Relaxed structures: Pd7Ge

In Pd7Ge, one Ge atom in 4 was replaced by Ga or Sn. All runs used one cell of 32 atoms, in which the atoms and the lattice relaxed.

Ga substituting for Ge in Pd7Ge (Fm-3m), 1 in 4, relaxed in r2SCAN (VASP):
{"group": "Pm-3m", "cell": {"a": 7.807}, "sites": [["Ga", "1b", 0.5, 0.5, 0.5], ["Ge", "3d", 0, 0, 0.5], ["Pd", "1a", 0, 0, 0], ["Pd", "3c", 0, 0.5, 0.5], ["Pd", "12i", 0, 0.2502, 0.2502], ["Pd", "12j", 0.2502, 0.2502, 0.5]]}

Ga substituting for Ge in Pd7Ge (Fm-3m), 1 in 4, relaxed in PBEsol (VASP):
{"group": "Pm-3m", "cell": {"a": 7.738}, "sites": [["Ga", "1b", 0.5, 0.5, 0.5], ["Ge", "3d", 0, 0, 0.5], ["Pd", "1a", 0, 0, 0], ["Pd", "3c", 0, 0.5, 0.5], ["Pd", "12i", 0, 0.2503, 0.2503], ["Pd", "12j", 0.2502, 0.2502, 0.5]]}

Sn substituting for Ge in Pd7Ge (Fm-3m), 1 in 4, relaxed in r2SCAN (VASP):
{"group": "Pm-3m", "cell": {"a": 7.837}, "sites": [["Ge", "3d", 0, 0, 0.5], ["Pd", "1a", 0, 0, 0], ["Pd", "3c", 0, 0.5, 0.5], ["Pd", "12i", 0, 0.2492, 0.2492], ["Pd", "12j", 0.2464, 0.2464, 0.5], ["Sn", "1b", 0.5, 0.5, 0.5]]}

Sn substituting for Ge in Pd7Ge (Fm-3m), 1 in 4, relaxed in PBEsol (VASP):
{"group": "Pm-3m", "cell": {"a": 7.767}, "sites": [["Ge", "3d", 0, 0, 0.5], ["Pd", "1a", 0, 0, 0], ["Pd", "3c", 0, 0.5, 0.5], ["Pd", "12i", 0, 0.2492, 0.2492], ["Pd", "12j", 0.2465, 0.2465, 0.5], ["Sn", "1b", 0.5, 0.5, 0.5]]}
